Computed properties of Hf4S7O (P1)

This crystal was built from HfO2 (Pca21) by replacing 87.5% of the O by S in an ordered pattern.

Structure relaxed by PBEsol in the program Quantum ESPRESSO. Relaxed separately: the machine-learned potential SevenNet-l3i5.

Computing times, on virtual CPUs of a shared server
Method | k-points | One run
PBEsol (Quantum ESPRESSO) | 4×4×4 | 3.8 min on 8 CPUs
LAK (VASP) | 4×4×4 | not given
SevenNet-l3i5 | n/a | 1 s on 1 CPU
One run is the wall time to compute the 12-atom cell from scratch, at fixed geometry with those k-points, plus any analysis of its bands, orbitals and charges, which differs between methods.

The formation energy's elemental references include the S8 molecule.

Property | PBEsol | SevenNet-l3i5
Formation energy (eV/atom) | −1.756 | −1.676
Bulk modulus (GPa) | n/a | 84
Shear modulus (GPa) | n/a | 38

Local-orbital WC in the program SIESTA disagrees on the bulk modulus, giving 106 GPa.

At 0 K, local-orbital WC in the program SIESTA finds no imaginary vibration at the zone centre.

Triclinic, P1 (No. 1), with a = 5.941 Å, b = 6.037 Å, c = 6.343 Å, α = 86.3°, β = 86.8°, γ = 86.4°
S (0.920, 0.630, 0.414), (0.931, 0.164, 0.136), (0.562, 0.949, 0.755), (0.440, 0.037, 0.278), (0.469, 0.529, 0.197), (0.068, 0.621, 0.878), (0.069, 0.117, 0.637)
O (0.477, 0.443, 0.674)
Hf (0.766, 0.812, 0.091), (0.704, 0.268, 0.478), (0.298, 0.721, 0.542), (0.296, 0.257, 0.920)